Relaxed structures: In2O3

Films of In2O3 with (100) faces were cut to different thicknesses. Each has the bulk's composition, and bare surfaces. The in-plane lattice was held at the bulk's, and all atoms relaxed.

The (100) surface of In2O3 (C2/m), 6.4 Å film, relaxed in PBE:
10
Lattice="3.4253 0 0 0 6.55 0 0 0 17.4668" pbc="T T F"
O 1.713 1.948 6.503
O 1.713 4.663 6.503
In 0 3.306 6.83
In 1.713 0.031 7.339
O 0 0.031 8.504
O 0 3.306 8.963
In 1.713 3.306 10.128
In 0 0.031 10.637
O 1.713 1.388 10.964
O 1.713 5.224 10.964

The (100) surface of In2O3 (C2/m), 12.9 Å film, relaxed in PBE:
20
Lattice="3.4253 0 0 0 6.55 0 0 0 23.9071" pbc="T T F"
O 1.713 1.934 6.534
O 1.713 4.667 6.542
In 0 3.299 6.842
In 1.713 0.026 7.406
O 0 0.035 8.583
O 0 3.285 8.962
In 1.713 3.271 10.121
In 0 0.075 10.729
O 1.713 5.19 10.942
O 1.713 1.423 11.042
O 0 3.582 12.866
O 0 6.365 12.965
In 1.713 4.93 13.178
In 0 1.734 13.786
O 1.713 1.72 14.945
O 1.713 4.97 15.324
In 0 4.979 16.501
In 1.713 1.706 17.065
O 0 0.338 17.365
O 0 3.071 17.373

The (100) surface of In2O3 (C2/m), 19.3 Å film, relaxed in PBE:
30
Lattice="3.4253 0 0 0 6.55 0 0 0 30.3474" pbc="T T F"
O 1.713 1.93 6.54
O 1.713 4.666 6.54
In 0 3.298 6.837
In 1.713 0.023 7.415
O 0 0.026 8.592
O 0 3.295 8.957
In 1.713 3.271 10.112
In 0 0.081 10.742
O 1.713 1.419 11.019
O 1.713 5.181 10.96
O 0 3.562 12.914
O 0 6.376 12.981
In 1.713 4.921 13.18
In 0 1.724 13.863
O 1.713 1.707 15.034
O 1.713 4.966 15.314
In 0 4.95 16.485
In 1.713 1.753 17.167
O 0 0.297 17.367
O 0 3.111 17.434
O 1.713 5.254 19.328
O 1.713 1.492 19.388
In 0 0.042 19.605
In 1.713 3.403 20.236
O 0 3.379 21.39
O 0 0.097 21.755
In 1.713 0.1 22.933
In 0 3.375 23.511
O 1.713 2.007 23.808
O 1.713 4.743 23.808
